Crystal record: Mo2W2Pd7Pt (Pmm2)

This crystal was derived from WPt2 (Immm) by making a 2 + 2 superlattice of W and Mo (001) planes, then replacing 87.5% of the Pt by Pd in an ordered pattern.

Structure relaxed by r2SCAN in the program VASP. Relaxed separately: PBEsol (VASP) and the machine-learned potential PET-OMat-S.

Computing times, on virtual CPUs of a shared Intel Xeon server
Method | k-points | One run
r2SCAN (VASP) | 11×8×2 | not given
r2SCAN (GPAW) | 11×8×2 | 9.5 min on 8 CPUs
PBEsol (VASP) | 11×8×2 | not given
mBEEF (VASP) | 11×8×2 | not given
PET-OMat-S | n/a | under 1 s on 1 CPU
One run is the wall time to compute the 12-atom cell from scratch, at fixed geometry with those k-points, plus any analysis of its bands, orbitals and charges, which differs between methods.

The density of states is a broadened average over interpolated bands, and can be 20% or more from the value at the Fermi level itself.

Orthorhombic, Pmm2 (No. 25), with a = 2.757 Å, b = 3.944 Å, c = 16.468 Å
Mo 1a (0, 0, 0.9996), 1d (1/2, 1/2, 0.7502)
W 1a (0, 0, 0.5004), 1d (1/2, 1/2, 0.2493)
Pd 1a (0, 0, 0.8321), 1a (0, 0, 0.3346), 1d (1/2, 1/2, 0.0815), 1d (1/2, 1/2, 0.5823), 1d (1/2, 1/2, 0.9169), 1d (1/2, 1/2, 0.4175), 1a (0, 0, 0.6668)
Pt 1a (0, 0, 0.1689)

Formation energy (eV/atom): r2SCAN gives −0.110, PBEsol gives −0.168, PET-OMat-S gives −0.139
Volume per atom (Å³): r2SCAN gives 14.92, PBEsol gives 14.61, PET-OMat-S gives 15.17
Bulk modulus (GPa): PET-OMat-S gives 218
Density of states within 0.4 eV of E_F (states/eV per atom): r2SCAN gives 0.58, PBEsol gives 0.59

It has no band gap in r2SCAN, and the states at the Fermi level are mainly Pd d and Mo d.

At 0 K, PET-OMat-S finds it unstable, with imaginary vibration in a supercell of 48 atoms (down to 102i cm⁻¹). Its r2SCAN energy of mixing from MoWPt4 and MoWPd4 in the Pmmn structure is −7 meV/atom.